Crystal record: TaNb3P8 (P1)

TaNb3P8 was derived from NbP2 (C2/m) by replacing 25% of the Nb by Ta in an ordered pattern.

The geometry is from r2SCAN (VASP, 450 eV cutoff). Values from PBEsol (VASP) and the machine-learned potential MACE-MPA-0 follow a separate relaxation.

Computing times, on virtual CPUs of a shared Intel Xeon server
Method | k-points | One run
r2SCAN (VASP) | 6×4×4 | not given
r2SCAN (GPAW) | 6×4×4 | 6.2 min on 6 CPUs
PBEsol (VASP) | 6×4×4 | not given
SCAN+rVV10 (VASP) | 6×4×4 | not given
M06-SX (VASP) | 3×2×2 | not given
HSE06 (VASP) | 3×2×2 | not given
MACE-MPA-0 | n/a | under 1 s on 1 CPU
One run is the wall time to compute the 12-atom cell from scratch, at fixed geometry with those k-points, plus any analysis of its bands, orbitals and charges, which differs between methods.

The formation energy's elemental references include orthorhombic P.

The crystal is triclinic, P1 (No. 1), with a = 4.726 Å, b = 6.585 Å, c = 6.833 Å, α = 103.9°, β = 91.2°, γ = 110.4°. Its sites are P (0.261, 0.196, 0.526), (0.260, 0.696, 0.526), (0.740, 0.804, 0.474), (0.740, 0.303, 0.473), (0.293, 0.848, 0.099), (0.292, 0.348, 0.099), (0.708, 0.152, 0.901), (0.708, 0.652, 0.901); Ta (0.880, 0.020, 0.201); Nb (0.881, 0.520, 0.201), (0.119, 0.980, 0.799), (0.119, 0.480, 0.799).

Property | r2SCAN | PBEsol | MACE-MPA-0
Formation energy (eV/atom) | −0.764 | −0.790 | −0.685
Volume per atom (Å³) | 16.02 | 15.60 | 15.90
Bulk modulus (GPa) | n/a | n/a | 159

It has no band gap in r2SCAN.

At 0 K, MACE-MPA-0 finds no imaginary vibration in a supercell of 24 atoms.